Computed properties of Mg4RhPd2Au (R-3m)

The starting structure is a calculated one from the Alexandria database (agm004803933).

We optimised the atoms and lattice with plane-wave r2SCAN in our DFT code, keeping the symmetry. For comparison we relaxed it with PBEsol (our DFT code) and the machine-learned potential PET-OMat-S.

Computing times, on virtual CPUs of a shared AMD EPYC server
Method | k-points | One run
r2SCAN (our DFT code) | 10×10×10 | 71 s on 1 CPU
r2SCAN (VASP) | 10×10×10 | not given
PBEsol (our DFT code) | 10×10×10 | 55 s on 1 CPU
MS-B86bl (VASP) | 10×10×10 | not given
r2SCAN+SOC (our DFT code) | 10×10×10 | 83 s on 2 CPUs
HSE06 (our DFT code) | 10×10×10 | 48 s on 16 CPUs
PET-OMat-S | n/a | under 1 s on 1 CPU
One run is the wall time to compute the 8-atom cell from scratch, at fixed geometry with those k-points, plus any analysis of its bands, orbitals and charges, which differs between methods.

The density of states is a broadened average over interpolated bands, and can be 20% or more from the value at the Fermi level itself.

data_Mg4RhPd2Au
_symmetry_space_group_name_H-M 'R-3m'
_symmetry_Int_Tables_number 166
_cell_length_a 4.469
_cell_length_b 4.469
_cell_length_c 21.917
_cell_angle_alpha 90
_cell_angle_beta 90
_cell_angle_gamma 120
loop_
_atom_site_label
_atom_site_fract_x
_atom_site_fract_y
_atom_site_fract_z
Mg1 0 0 0.1218
Mg2 0 0 0.3722
Rh1 0 0 0
Pd1 0 0 0.2496
Au1 0 0 0.5

Property | r2SCAN | PBEsol | PET-OMat-S
Formation energy (eV/atom) | −0.637 | −0.600 | −0.635
Volume per atom (Å³) | 15.80 | 15.64 | 16.27
Density of states at E_F (states/eV per atom) | 0.40 | 0.42 | n/a
Highest phonon at Γ (cm⁻¹) | n/a | 301 | 286

It has no band gap in r2SCAN. It has none in HSE06 either.

At 0 K, PBEsol finds it unstable against strain.